Crystal record: NbV2In3 (C2/m)

This crystal was derived from VAl (Cmmm) by replacing 33.3% of the V by Nb in an ordered pattern, then replacing Al by In.

The geometry is from r2SCAN (our DFT code, 500 eV cutoff) under symmetry constraints. Values from the hybrid HSE06 (our DFT code) and PBEsol (our DFT code) follow a separate relaxation.

Computing times, on virtual CPUs of a shared AMD EPYC server
Method | k-points | One run
r2SCAN (our DFT code) | 10×10×8 | 1.8 min on 1 CPU
PBEsol (our DFT code) | 10×10×8 | 74 s on 1 CPU
r2SCAN (our DFT code, second run) | 10×10×8 | 82 s on 1 CPU
r2SCAN-L (VASP) | 10×10×8 | not given
HSE06 (our DFT code) | 8×8×7 | 55 s on 6 CPUs
HISS (our DFT code) | 8×8×7 | 1.8 min on 6 CPUs
One run is the wall time to compute the 6-atom cell from scratch, at fixed geometry with those k-points, plus any analysis of its bands, orbitals and charges, which differs between methods.

HSE06 tends to make a metal's bands too wide and its moments too large, so a GGA is often nearer to measurement. The density of states is a broadened average over interpolated bands, and can be 20% or more from the value at the Fermi level itself.

data_NbV2In3
_symmetry_space_group_name_H-M 'C2/m'
_symmetry_Int_Tables_number 12
_cell_length_a 9.621
_cell_length_b 4.059
_cell_length_c 5.952
_cell_angle_alpha 90
_cell_angle_beta 112.03
_cell_angle_gamma 90
loop_
_atom_site_label
_atom_site_fract_x
_atom_site_fract_y
_atom_site_fract_z
In1 0.3343 0 0.1699
In2 0 0 0.5
Nb1 0 0 0
V1 0.326 0 0.6571

At 0 K, r2SCAN finds no imaginary vibration at the zone centre. In r2SCAN it is unstable against its elements.

Property | Method and value
Formation energy (eV/atom) | r2SCAN gives 0.115, HSE06 gives 0.088, PBEsol gives 0.173
Volume per atom (Å³) | r2SCAN gives 17.95, HSE06 gives 17.88, PBEsol gives 17.52
Bulk modulus (GPa) | PBEsol gives 136
Density of states at E_F (states/eV per atom) | r2SCAN gives 0.77, HSE06 gives 0.53, PBEsol gives 0.84
Shear modulus (GPa) | PBEsol gives 53
Debye temperature from elasticity (K) | PBEsol gives 319

It has no band gap in r2SCAN, and the states at the Fermi level are mainly V d. It has none in HSE06 or HISS either.